Trigonal Li2TaAsO6 from first principles

Li2TaAsO6 was modelled from Li2TaNbO6 (R-3; itself made from LiNbO3 by substitution) by replacing Nb by As.

Structure relaxed by PBE in a DFT program. Also run on that structure: the hybrid r2SCANh and r2SCAN. Relaxed separately: the machine-learned potential PET-OMat-S.

Computing times, on virtual CPUs of a shared Intel Xeon (Granite Rapids) server
Method | k-points | One run
PBE | 6×6×6 | 35 s on 1 CPU
r2SCAN | 6×6×6 | 2 min on 1 CPU
r2SCANh | 4×4×4 | 4.5 min on 1 CPU
PET-OMat-S | n/a | under 1 s on 1 CPU
One run is the wall time to compute the 10-atom cell from scratch, at fixed geometry with those k-points, plus any analysis of its bands, orbitals and charges, which differs between methods.

In PBE, the valence edge lies off the points of symmetry and was only roughly located, which at times puts the hole mass 10% or more off.

data_Li2TaAsO6
_symmetry_space_group_name_H-M 'R-3'
_symmetry_Int_Tables_number 148
_cell_length_a 5.055
_cell_length_b 5.055
_cell_length_c 13.37
_cell_angle_alpha 90
_cell_angle_beta 90
_cell_angle_gamma 120
loop_
_atom_site_label
_atom_site_fract_x
_atom_site_fract_y
_atom_site_fract_z
Li1 0 0 0.2219
O1 0.01 0.3919 0.2454
As1 0 0 0.5
Ta1 0 0 0

Li has 6 O at 1.98 to 2.41 Å; Ta has 6 O at 1.99 Å; As has 6 O at 1.85 Å.

At 0 K, PBE finds no imaginary vibration at the zone centre.

Band gap (eV): PBE gives 2.65, r2SCANh gives 3.96, r2SCAN gives 3.11
Formation energy (eV/atom): PBE gives −2.062
Volume per atom (Å³): PBE gives 9.86, PET-OMat-S gives 9.89
Bulk modulus (GPa): PBE gives 161, PET-OMat-S gives 161
Harmonic-mean electron mass (m_e): PBE gives 0.663
Harmonic-mean hole mass (m_e): PBE gives 2.55
Shear modulus (GPa): PBE gives 112, PET-OMat-S gives 112
Debye temperature from elasticity (K): PBE gives 656, PET-OMat-S gives 656
Highest TO phonon at Γ (cm⁻¹): PBE gives 834, PET-OMat-S gives 844

In PBE the gap is indirect; the valence edge is mainly O p; the conduction edge is mainly Ta d, O p and As s.